Relaxed structures: NbNi2Al

One point defect at a time was put into NbNi2Al: Al vacancy; Ni-on-Nb antisite. The perfect cell has 32 atoms. Its lattice was held, and the atoms relaxed.

NbNi2Al (P63/mmc), relaxed in PBEsol:
{"group": "P6_3/mmc", "cell": {"a": 4.009, "c": 7.622}, "sites": [["Al", "2a", 0, 0, 0], ["Nb", "2c", "1/3", "2/3", 0.25], ["Ni", "4f", "1/3", "2/3", 0.5858]]}

NbNi2Al (P63/mmc), relaxed in r2SCAN+rVV10:
{"group": "P6_3/mmc", "cell": {"a": 4.008, "c": 7.652}, "sites": [["Al", "2a", 0, 0, 0], ["Nb", "2c", "1/3", "2/3", 0.25], ["Ni", "4f", "1/3", "2/3", 0.5856]]}

A neutral Al vacancy in NbNi2Al (P63/mmc), 32-atom cell, relaxed in r2SCAN:
{"group": "P-3m1", "cell": {"a": 8.037, "c": 7.669}, "sites": [["Al", "1b", 0, 0, 0.5], ["Al", "3e", 0, 0.5, 0], ["Al", "3f", 0, 0.5, 0.5], ["Nb", "2d", "1/3", "2/3", 0.7543], ["Nb", "6i", 0.1647, 0.3294, 0.2474], ["Ni", "2d", "1/3", "2/3", 0.0903], ["Ni", "2d", "1/3", "2/3", 0.417], ["Ni", "6i", 0.1636, 0.3273, 0.9148], ["Ni", "6i", 0.1667, 0.3334, 0.5866]]}

A neutral Al vacancy in NbNi2Al (P63/mmc), 32-atom cell, relaxed in PBEsol:
{"group": "P-3m1", "cell": {"a": 8.018, "c": 7.622}, "sites": [["Al", "1b", 0, 0, 0.5], ["Al", "3e", 0, 0.5, 0], ["Al", "3f", 0, 0.5, 0.5], ["Nb", "2d", "1/3", "2/3", 0.7543], ["Nb", "6i", 0.1646, 0.3292, 0.2477], ["Ni", "2d", "1/3", "2/3", 0.0905], ["Ni", "2d", "1/3", "2/3", 0.4167], ["Ni", "6i", 0.1628, 0.3257, 0.9145], ["Ni", "6i", 0.1668, 0.3337, 0.5868]]}

A neutral Al vacancy in NbNi2Al (P63/mmc), 32-atom cell, relaxed in r2SCAN+rVV10:
{"group": "P-3m1", "cell": {"a": 8.017, "c": 7.652}, "sites": [["Al", "1b", 0, 0, 0.5], ["Al", "3e", 0, 0.5, 0], ["Al", "3f", 0, 0.5, 0.5], ["Nb", "2d", "1/3", "2/3", 0.7543], ["Nb", "6i", 0.1647, 0.3293, 0.2475], ["Ni", "2d", "1/3", "2/3", 0.0904], ["Ni", "2d", "1/3", "2/3", 0.4169], ["Ni", "6i", 0.1633, 0.3266, 0.9148], ["Ni", "6i", 0.1667, 0.3335, 0.5867]]}

A neutral Ni-on-Nb antisite in NbNi2Al (P63/mmc), 32-atom cell, relaxed in r2SCAN:
{"group": "P-6m2", "cell": {"a": 8.037, "c": 7.669}, "sites": [["Al", "2h", "1/3", "2/3", 0.2454], ["Al", "6n", 0.3395, 0.1697, 0.2674], ["Nb", "1a", 0, 0, 0], ["Nb", "3j", 0.5017, 0.0034, 0], ["Nb", "3k", 0.1683, 0.3367, 0.5], ["Ni", "1f", "2/3", "1/3", 0.5], ["Ni", "2g", 0, 0, 0.3347], ["Ni", "2i", "2/3", "1/3", 0.1658], ["Ni", "6n", 0.0078, 0.5039, 0.3358], ["Ni", "6n", 0.1649, 0.3297, 0.163]]}

A neutral Ni-on-Nb antisite in NbNi2Al (P63/mmc), 32-atom cell, relaxed in PBEsol:
{"group": "P-6m2", "cell": {"a": 8.018, "c": 7.622}, "sites": [["Al", "2h", "1/3", "2/3", 0.2446], ["Al", "6n", 0.339, 0.1695, 0.2663], ["Nb", "1a", 0, 0, 0], ["Nb", "3j", 0.5021, 0.0043, 0], ["Nb", "3k", 0.1685, 0.3369, 0.5], ["Ni", "1f", "2/3", "1/3", 0.5], ["Ni", "2g", 0, 0, 0.3352], ["Ni", "2i", "2/3", "1/3", 0.1658], ["Ni", "6n", 0.0075, 0.5037, 0.3361], ["Ni", "6n", 0.1649, 0.3299, 0.1627]]}

A neutral Ni-on-Nb antisite in NbNi2Al (P63/mmc), 32-atom cell, relaxed in r2SCAN+rVV10:
{"group": "P-6m2", "cell": {"a": 8.017, "c": 7.652}, "sites": [["Al", "2g", 0, 0, 0.2452], ["Al", "6n", 0.0061, 0.5031, 0.2672], ["Nb", "1e", "2/3", "1/3", 0], ["Nb", "3j", 0.1684, 0.3368, 0], ["Nb", "3k", 0.33, 0.165, 0.5], ["Ni", "1d", "1/3", "2/3", 0.5], ["Ni", "2h", "1/3", "2/3", 0.1659], ["Ni", "2i", "2/3", "1/3", 0.3349], ["Ni", "6n", 0.1629, 0.3258, 0.336], ["Ni", "6n", 0.3369, 0.1685, 0.1629]]}
